Relaxed structures: SnSi6CGe6

One point defect at a time was put into SnSi6CGe6: Si vacancy (site 3 of 6); Ge vacancy (site 2 of 6); Ge vacancy (site 6 of 6). The perfect cell has 28 atoms. Its lattice was held, and the atoms relaxed.

SnSi6CGe6 (P1), relaxed in r2SCAN:
28
Lattice="0 -7.697 0 -8.355 -1.9243 0.0156 -4.8208 1.9243 -8.7718" pbc="T T T"
Sn -4.991 -5.772 -8.665
Sn -4.991 -1.924 -8.665
Ge -8.635 -3.849 -7.75
Ge -8.635 0 -7.75
Si -10.021 -5.773 -7.615
Si -10.021 -1.925 -7.615
Ge -5.786 -5.773 -6.204
Ge -5.786 -1.924 -6.204
Si -7.139 -3.849 -5.812
Si -7.139 0 -5.812
Ge -10.807 -5.773 -5.365
Ge -10.807 -1.924 -5.365
Si -3.785 -5.773 -4.921
Si -3.785 -1.924 -4.921
C -7.911 -7.697 -4.037
C -7.911 -3.849 -4.037
Si -8.909 -5.773 -3.864
Si -8.909 -1.924 -3.864
Ge -4.989 -5.773 -2.868
Ge -4.989 -1.924 -2.868
Si -6.429 -7.697 -2.788
Si -6.429 -3.848 -2.788
Ge -1.851 -3.848 -1.837
Ge -1.851 0 -1.837
Si -3.156 -5.773 -1.316
Si -3.156 -1.924 -1.316
Ge -6.938 -7.697 -0.449
Ge -6.938 -3.848 -0.449

SnSi6CGe6 (started in P1), relaxed in PBEsol (doubtful: it relaxed to a cell whose proportions differ from the given one's by over 8%):
{"group": "Cm", "cell": {"a": 16.678, "b": 3.83, "c": 9.455, "beta": 112.03}, "sites": [["C", "2a", 0.4275, 0, 0.539], ["Ge", "2a", 0.0053, 0, 0.2959], ["Ge", "2a", 0.0732, 0.5, 0.9461], ["Ge", "2a", 0.1316, 0, 0.6729], ["Ge", "2a", 0.2248, 0.5, 0.3866], ["Ge", "2a", 0.2976, 0, 0.1159], ["Ge", "2a", 0.3437, 0.5, 0.786], ["Si", "2a", 0.0463, 0.5, 0.6794], ["Si", "2a", 0.1567, 0, 0.4409], ["Si", "2a", 0.2165, 0.5, 0.1294], ["Si", "2a", 0.2793, 0, 0.8494], ["Si", "2a", 0.3752, 0.5, 0.5563], ["Si", "2a", 0.4327, 0, 0.3389], ["Sn", "2a", 0.4902, 0.5, 0.0133]]}

A neutral Si vacancy (site 3 of 6) in SnSi6CGe6 (P1), 28-atom cell, relaxed in r2SCAN (doubtful: the result may have an error that comes from the set-up or the analysis):
27
Lattice="0 -7.697 0 -8.355 -1.9243 0.0156 -4.8208 1.9243 -8.7718" pbc="T T T"
Sn -5.073 -1.896 -8.605
Ge -8.641 -3.885 -7.726
Ge -8.673 0.03 -7.73
Si -10.092 -5.765 -7.609
Si -9.971 -1.936 -7.35
Ge -5.708 -5.775 -6.457
Ge -5.875 -1.919 -6.145
Si -7.134 -3.941 -5.779
Si -7.145 0.099 -5.818
Ge -10.8 -5.75 -5.33
Si -3.835 -5.733 -4.967
Ge -10.855 -1.931 -4.977
Si -3.865 -1.953 -4.876
C -7.726 -7.254 -4.1
C -7.705 -4.302 -4.053
Si -8.847 -5.775 -3.866
Si -6.436 -7.597 -2.823
Ge -4.893 -5.744 -2.835
Ge -5.107 -1.951 -2.847
Si -6.459 -3.947 -2.733
Ge -1.966 -0.041 -2.189
Ge -1.853 -3.818 -1.85
Si -3.089 -5.785 -1.303
Si -3.236 -1.924 -1.335
Ge -6.97 -7.627 -0.495
Ge -6.862 -3.913 -0.314
Sn -0.187 -0.029 -0.218

A neutral Si vacancy (site 3 of 6) in SnSi6CGe6 (P1), 28-atom cell, relaxed in PBEsol (doubtful: it relaxed to a cell whose proportions differ from the given one's by over 8%):
27
Lattice="0 -7.6606 0 -8.3388 -1.9152 0.017 -4.81 1.9152 -8.7551" pbc="T T T"
Sn -5.1 -1.877 -8.586
Ge -8.6 -3.872 -7.709
Ge -8.643 0.035 -7.72
Si -10.075 -5.735 -7.601
Si -9.938 -1.929 -7.331
Ge -5.692 -5.751 -6.438
Ge -5.861 -1.905 -6.112
Si -7.121 -3.923 -5.752
Si -7.143 0.099 -5.797
Ge -10.775 -5.719 -5.321
Si -3.817 -5.711 -4.954
Ge -10.787 -1.916 -4.958
Si -3.84 -1.931 -4.857
C -7.742 -7.24 -4.087
C -7.712 -4.263 -4.036
Si -8.832 -5.746 -3.861
Si -6.439 -7.564 -2.827
Ge -4.882 -5.725 -2.82
Ge -5.105 -1.939 -2.832
Si -6.456 -3.929 -2.728
Ge -1.929 -0.047 -2.236
Ge -1.872 -3.798 -1.87
Si -3.066 -5.781 -1.295
Si -3.226 -1.894 -1.334
Ge -6.966 -7.578 -0.499
Ge -6.832 -3.908 -0.31
Sn -0.203 -0.039 -0.221

A neutral Ge vacancy (site 2 of 6) in SnSi6CGe6 (P1), 28-atom cell, relaxed in r2SCAN:
27
Lattice="0 -7.697 0 -8.355 -1.9243 0.0156 -4.8208 1.9243 -8.7718" pbc="T T T"
Sn -4.91 -1.978 -8.729
Sn -5.055 -5.773 -8.417
Ge -8.685 -3.827 -7.957
Ge -8.602 0.002 -7.72
Si -10.006 -5.789 -7.648
Si -10.052 -1.883 -7.618
Ge -5.76 -1.954 -6.298
Si -7.163 -3.832 -5.866
Ge -5.77 -5.783 -5.821
Si -7.122 -0.074 -5.753
Ge -10.817 -5.773 -5.373
Ge -10.846 -1.862 -5.331
Si -3.773 -1.898 -5.004
Si -3.72 -5.739 -4.453
C -7.962 -3.681 -4.074
C -7.866 -0.418 -4.067
Si -9 -5.322 -3.87
Si -8.937 -1.97 -3.854
Ge -4.841 -1.966 -2.908
Si -6.531 -8.009 -2.79
Si -6.459 -3.758 -2.827
Si -3.208 -5.743 -1.893
Ge -1.817 -3.806 -1.854
Ge -1.792 0.039 -1.777
Si -3.099 -1.889 -1.268
Ge -6.929 -7.82 -0.465
Ge -6.973 -3.781 -0.483

A neutral Ge vacancy (site 2 of 6) in SnSi6CGe6 (P1), 28-atom cell, relaxed in PBEsol (doubtful: it relaxed to a cell whose proportions differ from the given one's by over 8%):
27
Lattice="0 -7.6606 0 -8.3388 -1.9152 0.017 -4.81 1.9152 -8.7551" pbc="T T T"
Sn -5.007 -1.944 -8.626
Sn -4.989 -5.726 -8.494
Ge -8.655 -3.835 -7.919
Ge -8.586 0.005 -7.75
Si -10.028 -5.768 -7.595
Si -10.034 -1.891 -7.585
Ge -5.766 -1.922 -6.153
Ge -5.688 -5.74 -5.898
Si -7.153 -3.84 -5.849
Si -7.126 0.005 -5.779
Ge -10.813 -5.81 -5.3
Ge -10.807 -1.856 -5.278
Si -3.737 -1.918 -4.887
Si -3.781 -5.746 -4.364
C -7.913 -3.8 -4.071
C -7.917 -7.697 -4.032
Si -8.863 -5.699 -3.874
Si -8.852 -1.941 -3.836
Si -6.389 -7.478 -2.888
Si -6.382 -4.025 -2.909
Ge -5.018 -1.914 -2.868
Ge -1.835 -3.834 -1.871
Si -3.262 -5.748 -1.829
Ge -1.8 0.021 -1.804
Si -3.145 -1.905 -1.34
Ge -6.876 -7.671 -0.529
Ge -6.907 -3.829 -0.533

A neutral Ge vacancy (site 6 of 6) in SnSi6CGe6 (P1), 28-atom cell, relaxed in r2SCAN:
27
Lattice="0 -7.697 0 -8.355 -1.9243 0.0156 -4.8208 1.9243 -8.7718" pbc="T T T"
Sn -4.957 -1.965 -8.639
Ge -8.808 -3.987 -7.755
Ge -8.663 -0.051 -7.732
Si -10.233 -5.956 -7.569
Si -10.059 -1.965 -7.616
Ge -5.726 -5.742 -6.471
Ge -5.878 -1.955 -6.214
Si -7.107 0.054 -5.85
Si -7.177 -3.939 -5.833
Ge -10.875 -5.858 -5.269
Ge -10.871 -1.964 -5.345
Si -3.914 -5.844 -4.91
Si -3.842 -1.978 -4.939
C -7.917 -7.703 -4.079
C -7.896 -3.902 -4.032
Si -8.94 -1.935 -3.865
Si -8.929 -5.815 -3.827
Ge -5.093 -5.902 -2.785
Si -6.411 -3.883 -2.756
Ge -4.952 -1.931 -2.846
Si -6.568 -7.825 -2.688
Ge -1.876 -3.874 -1.786
Ge -1.646 0.069 -1.698
Si -3.176 -5.821 -1.293
Si -3.056 -1.869 -1.253
Ge -7.03 -3.712 -0.424
Sn -7.682 -8.656 -0.26

A neutral Ge vacancy (site 6 of 6) in SnSi6CGe6 (P1), 28-atom cell, relaxed in PBEsol (doubtful: it relaxed to a cell whose proportions differ from the given one's by over 8%):
27
Lattice="0 -7.6606 0 -8.3388 -1.9152 0.017 -4.81 1.9152 -8.7551" pbc="T T T"
Sn -4.96 -1.956 -8.616
Ge -8.784 -3.975 -7.735
Ge -8.634 -0.045 -7.709
Si -10.23 -5.927 -7.573
Si -10.04 -1.953 -7.614
Ge -5.699 -5.718 -6.487
Ge -5.875 -1.947 -6.182
Si -7.169 -3.934 -5.812
Si -7.094 0.067 -5.816
Ge -10.838 -5.836 -5.256
Ge -10.83 -1.952 -5.331
Si -3.905 -5.818 -4.891
Si -3.822 -1.969 -4.925
C -7.913 -7.662 -4.061
C -7.893 -3.884 -4.021
Si -8.884 -1.934 -3.867
Si -8.88 -5.786 -3.828
Ge -5.095 -5.877 -2.768
Si -6.411 -3.859 -2.759
Ge -4.948 -1.914 -2.835
Si -6.578 -7.787 -2.668
Ge -1.874 -3.858 -1.809
Ge -1.628 0.059 -1.709
Si -3.168 -5.801 -1.291
Si -3.047 -1.859 -1.248
Ge -7.035 -3.681 -0.426
Sn -7.682 -8.613 -0.252
